Relaxed structures: Mg2HfSnO6

In Mg2HfSnO6, one Hf atom in 4 was replaced by V, Zr or Lu. All runs used one cell of 40 atoms, in which the atoms and the lattice relaxed.

V substituting for Hf in Mg2HfSnO6 (R3), 1 in 4, spin-polarized, relaxed in r2SCAN:
{"group": "R3", "cell": {"a": 10.442, "c": 14.066}, "sites": [["Hf", "9b", 0.1672, 0.8327, 0.5431], ["Mg", "3a", 0, 0, 0.0055], ["Mg", "3a", 0, 0, 0.4977], ["Mg", "9b", 0.0036, 0.5021, 0.9989], ["Mg", "9b", 0.17, 0.8297, 0.8317], ["O", "9b", 0.0011, 0.1519, 0.6066], ["O", "9b", 0.0037, 0.3514, 0.1051], ["O", "9b", 0.0038, 0.6523, 0.6085], ["O", "9b", 0.0068, 0.8563, 0.1096], ["O", "9b", 0.0143, 0.83, 0.4403], ["O", "9b", 0.0169, 0.1876, 0.9411], ["O", "9b", 0.168, 0.0167, 0.2714], ["O", "9b", 0.1684, 0.682, 0.4402], ["Sn", "3a", 0, 0, 0.7077], ["Sn", "9b", 0.1657, 0.8322, 0.042], ["V", "3a", 0, 0, 0.2097]]}

V substituting for Hf in Mg2HfSnO6 (R3), 1 in 4, spin-polarized, relaxed in PBEsol:
{"group": "R3", "cell": {"a": 10.458, "c": 14.052}, "sites": [["Hf", "9b", 0.1672, 0.8327, 0.5433], ["Mg", "3a", 0, 0, 0.0049], ["Mg", "3a", 0, 0, 0.4976], ["Mg", "9b", 0.0038, 0.5021, 0.9985], ["Mg", "9b", 0.1699, 0.8297, 0.8316], ["O", "9b", 0.0013, 0.1521, 0.6064], ["O", "9b", 0.0034, 0.3518, 0.1052], ["O", "9b", 0.0042, 0.6526, 0.6083], ["O", "9b", 0.0066, 0.8571, 0.1098], ["O", "9b", 0.0151, 0.8303, 0.4404], ["O", "9b", 0.0169, 0.1878, 0.9408], ["O", "9b", 0.1669, 0.0166, 0.2713], ["O", "9b", 0.1683, 0.6826, 0.4403], ["Sn", "3a", 0, 0, 0.7081], ["Sn", "9b", 0.1656, 0.8322, 0.0425], ["V", "3a", 0, 0, 0.2096]]}

Zr substituting for Hf in Mg2HfSnO6 (R3), 1 in 4, relaxed in r2SCAN:
{"group": "R3", "cell": {"a": 10.505, "c": 14.154}, "sites": [["Hf", "9b", 0.1666, 0.8333, 0.5434], ["Mg", "3a", 0, 0, 0.0009], ["Mg", "3a", 0, 0, 0.498], ["Mg", "9b", 0.0005, 0.5002, 0.4978], ["Mg", "9b", 0.1669, 0.833, 0.3342], ["O", "9b", 0.0027, 0.6518, 0.6072], ["O", "9b", 0.0033, 0.8501, 0.1062], ["O", "9b", 0.0033, 0.152, 0.6075], ["O", "9b", 0.004, 0.351, 0.1069], ["O", "9b", 0.0136, 0.8295, 0.4399], ["O", "9b", 0.0144, 0.184, 0.9407], ["O", "9b", 0.1682, 0.4839, 0.941], ["O", "9b", 0.1708, 0.6844, 0.44], ["Sn", "3a", 0, 0, 0.7077], ["Sn", "9b", 0.0004, 0.5002, 0.7077], ["Zr", "3a", 0, 0, 0.2112]]}

Zr substituting for Hf in Mg2HfSnO6 (R3), 1 in 4, relaxed in PBEsol:
{"group": "R3", "cell": {"a": 10.519, "c": 14.14}, "sites": [["Hf", "9b", 0.1667, 0.8333, 0.5436], ["Mg", "3a", 0, 0, 0.0005], ["Mg", "3a", 0, 0, 0.4979], ["Mg", "9b", 0.0004, 0.5002, 0.4977], ["Mg", "9b", 0.1668, 0.833, 0.3338], ["O", "9b", 0.0032, 0.652, 0.607], ["O", "9b", 0.0033, 0.8509, 0.1065], ["O", "9b", 0.0037, 0.1522, 0.6073], ["O", "9b", 0.0039, 0.3516, 0.107], ["O", "9b", 0.0143, 0.1842, 0.9405], ["O", "9b", 0.0143, 0.8295, 0.4401], ["O", "9b", 0.1689, 0.4844, 0.9407], ["O", "9b", 0.1706, 0.685, 0.4402], ["Sn", "3a", 0, 0, 0.7081], ["Sn", "9b", 0.0003, 0.5002, 0.7081], ["Zr", "3a", 0, 0, 0.2112]]}

Zr substituting for Hf in Mg2HfSnO6 (R3), 1 in 4, relaxed in HSE06:
{"group": "R3", "cell": {"a": 10.495, "c": 14.145}, "sites": [["Hf", "9b", 0.1667, 0.8333, 0.5431], ["Mg", "3a", 0, 0, 0.0007], ["Mg", "3a", 0, 0, 0.4977], ["Mg", "9b", 0.0002, 0.5001, 0.4976], ["Mg", "9b", 0.1668, 0.8331, 0.3338], ["O", "9b", 0.0031, 0.6518, 0.6075], ["O", "9b", 0.0035, 0.152, 0.6077], ["O", "9b", 0.0043, 0.8507, 0.1065], ["O", "9b", 0.0047, 0.3512, 0.1069], ["O", "9b", 0.0131, 0.8287, 0.44], ["O", "9b", 0.0146, 0.1846, 0.941], ["O", "9b", 0.1692, 0.4845, 0.9411], ["O", "9b", 0.1714, 0.6846, 0.4401], ["Sn", "3a", 0, 0, 0.7074], ["Sn", "9b", 0.0003, 0.5002, 0.7075], ["Zr", "3a", 0, 0, 0.2107]]}

Lu substituting for Hf in Mg2HfSnO6 (R3), 1 in 4, spin-polarized, relaxed in r2SCAN (doubtful):
{"group": "R3", "cell": {"a": 10.527, "c": 14.194}, "sites": [["Hf", "9b", 0.1663, 0.3334, 0.5437], ["Lu", "3a", 0, 0, 0.2122], ["Mg", "3a", 0, 0, 0.002], ["Mg", "3a", 0, 0, 0.4986], ["Mg", "9b", 0.0006, 0.5007, 0.4984], ["Mg", "9b", 0.1674, 0.8321, 0.3343], ["O", "9b", 0.0017, 0.8468, 0.1033], ["O", "9b", 0.002, 0.6518, 0.6063], ["O", "9b", 0.0035, 0.3502, 0.1082], ["O", "9b", 0.0045, 0.152, 0.608], ["O", "9b", 0.0134, 0.1821, 0.9406], ["O", "9b", 0.0143, 0.8304, 0.4395], ["O", "9b", 0.1596, 0.4753, 0.9417], ["O", "9b", 0.1711, 0.6851, 0.44], ["Sn", "3a", 0, 0, 0.7081], ["Sn", "9b", 0.1662, 0.3335, 0.0408]]}

Lu substituting for Hf in Mg2HfSnO6 (R3), 1 in 4, spin-polarized, relaxed in PBEsol:
{"group": "R3", "cell": {"a": 10.543, "c": 14.176}, "sites": [["Hf", "9b", 0, 0.4996, 0.2105], ["Lu", "3a", 0, 0, 0.2126], ["Mg", "3a", 0, 0, 0.0018], ["Mg", "3a", 0, 0, 0.4986], ["Mg", "9b", 0.0005, 0.5008, 0.4983], ["Mg", "9b", 0.1675, 0.8323, 0.3339], ["O", "9b", 0.0018, 0.8474, 0.1036], ["O", "9b", 0.0024, 0.6521, 0.6061], ["O", "9b", 0.0035, 0.3508, 0.1084], ["O", "9b", 0.0048, 0.1521, 0.6079], ["O", "9b", 0.0131, 0.182, 0.9404], ["O", "9b", 0.0151, 0.8306, 0.4396], ["O", "9b", 0.1598, 0.4752, 0.9413], ["O", "9b", 0.171, 0.6857, 0.4402], ["Sn", "3a", 0, 0, 0.7086], ["Sn", "9b", 0.1662, 0.3335, 0.0411]]}
